Relaxed structures: PtIr2Al6

Biaxial strain was applied to PtIr2Al6 in the (001) plane. Positive strain is tensile. Indices refer to the conventional cell of the ordered crystal (Pmmm). On the tetragonal axes of the simpler crystal in which Ir and Pt aren't told apart, (001) is of the type {100}. The atoms and the rest of the lattice relaxed, so that the only stress is the imposed one.

PtIr2Al6 (Pmmm), unstable to distortion according to a learned potential, relaxed in PBEsol (VASP):
{"group": "Pmmm", "cell": {"a": 2.805, "b": 4.265, "c": 12.824}, "sites": [["Al", "1b", 0.5, 0, 0], ["Al", "1h", 0.5, 0.5, 0.5], ["Al", "2s", 0.5, 0, 0.3302], ["Al", "2t", 0.5, 0.5, 0.172], ["Ir", "2q", 0, 0, 0.165], ["Pt", "1c", 0, 0, 0.5]]}

PtIr2Al6 (Pmmm), -1% biaxial strain in the (001) plane, relaxed in PBEsol (VASP):
{"group": "Pmmm", "cell": {"a": 2.777, "b": 4.223, "c": 12.885}, "sites": [["Al", "1b", 0.5, 0, 0], ["Al", "1h", 0.5, 0.5, 0.5], ["Al", "2s", 0.5, 0, 0.3299], ["Al", "2t", 0.5, 0.5, 0.1719], ["Ir", "2q", 0, 0, 0.1647], ["Pt", "1c", 0, 0, 0.5]]}

PtIr2Al6 (Pmmm), -0.5% biaxial strain in the (001) plane, relaxed in PBEsol (VASP):
{"group": "Pmmm", "cell": {"a": 2.791, "b": 4.244, "c": 12.855}, "sites": [["Al", "1b", 0.5, 0, 0], ["Al", "1h", 0.5, 0.5, 0.5], ["Al", "2s", 0.5, 0, 0.33], ["Al", "2t", 0.5, 0.5, 0.1719], ["Ir", "2q", 0, 0, 0.1648], ["Pt", "1c", 0, 0, 0.5]]}

PtIr2Al6 (Pmmm), +0.5% biaxial strain in the (001) plane, relaxed in PBEsol (VASP):
{"group": "Pmmm", "cell": {"a": 2.819, "b": 4.287, "c": 12.793}, "sites": [["Al", "1b", 0.5, 0, 0], ["Al", "1h", 0.5, 0.5, 0.5], ["Al", "2s", 0.5, 0, 0.3303], ["Al", "2t", 0.5, 0.5, 0.1722], ["Ir", "2q", 0, 0, 0.1651], ["Pt", "1c", 0, 0, 0.5]]}

PtIr2Al6 (Pmmm), +1% biaxial strain in the (001) plane, relaxed in PBEsol (VASP):
{"group": "Pmmm", "cell": {"a": 2.833, "b": 4.308, "c": 12.76}, "sites": [["Al", "1b", 0.5, 0, 0], ["Al", "1h", 0.5, 0.5, 0.5], ["Al", "2s", 0.5, 0, 0.3305], ["Al", "2t", 0.5, 0.5, 0.1724], ["Ir", "2q", 0, 0, 0.1652], ["Pt", "1c", 0, 0, 0.5]]}

PtIr2Al6 (Pmmm), +1% biaxial strain in the (001) plane, other dimensions held, relaxed in PBEsol (VASP):
{"group": "Pmmm", "cell": {"a": 2.833, "b": 4.308, "c": 12.824}, "sites": [["Al", "1b", 0.5, 0, 0], ["Al", "1h", 0.5, 0.5, 0.5], ["Al", "2s", 0.5, 0, 0.3304], ["Al", "2t", 0.5, 0.5, 0.1721], ["Ir", "2q", 0, 0, 0.1651], ["Pt", "1c", 0, 0, 0.5]]}
